Relaxed structures: Ba3LaO4

In Ba3LaO4, every O atom was replaced by C or N. Each began in the structure of Ba3LaO4, and the atoms and the lattice relaxed within its symmetry.

Ba3LaC4 (I4/mmm), relaxed in PBEsol:
{"group": "I4/mmm", "cell": {"a": 5.821, "c": 10.474}, "sites": [["Ba", "2a", 0, 0, 0], ["Ba", "4d", 0, 0.5, 0.25], ["C", "4c", 0, 0.5, 0], ["C", "4e", 0, 0, 0.2882], ["La", "2b", 0, 0, 0.5]]}

Ba3LaN4 (I4/mmm), relaxed in PBEsol:
{"group": "I4/mmm", "cell": {"a": 5.799, "c": 9.826}, "sites": [["Ba", "2a", 0, 0, 0], ["Ba", "4d", 0, 0.5, 0.25], ["La", "2b", 0, 0, 0.5], ["N", "4c", 0, 0.5, 0], ["N", "4e", 0, 0, 0.2789]]}

Ba3LaC4 (I4/mmm), held on the lattice of Ba3LaO4, relaxed in r2SCAN:
{"group": "I4/mmm", "cell": {"a": 5.418, "c": 10.923}, "sites": [["Ba", "2a", 0, 0, 0], ["Ba", "4d", 0, 0.5, 0.25], ["C", "4c", 0, 0.5, 0], ["C", "4e", 0, 0, 0.2983], ["La", "2b", 0, 0, 0.5]]}

Ba3LaC4 (I4/mmm), held on the lattice of Ba3LaO4, relaxed in PBEsol:
{"group": "I4/mmm", "cell": {"a": 5.359, "c": 10.821}, "sites": [["Ba", "2a", 0, 0, 0], ["Ba", "4d", 0, 0.5, 0.25], ["C", "4c", 0, 0.5, 0], ["C", "4e", 0, 0, 0.2966], ["La", "2b", 0, 0, 0.5]]}
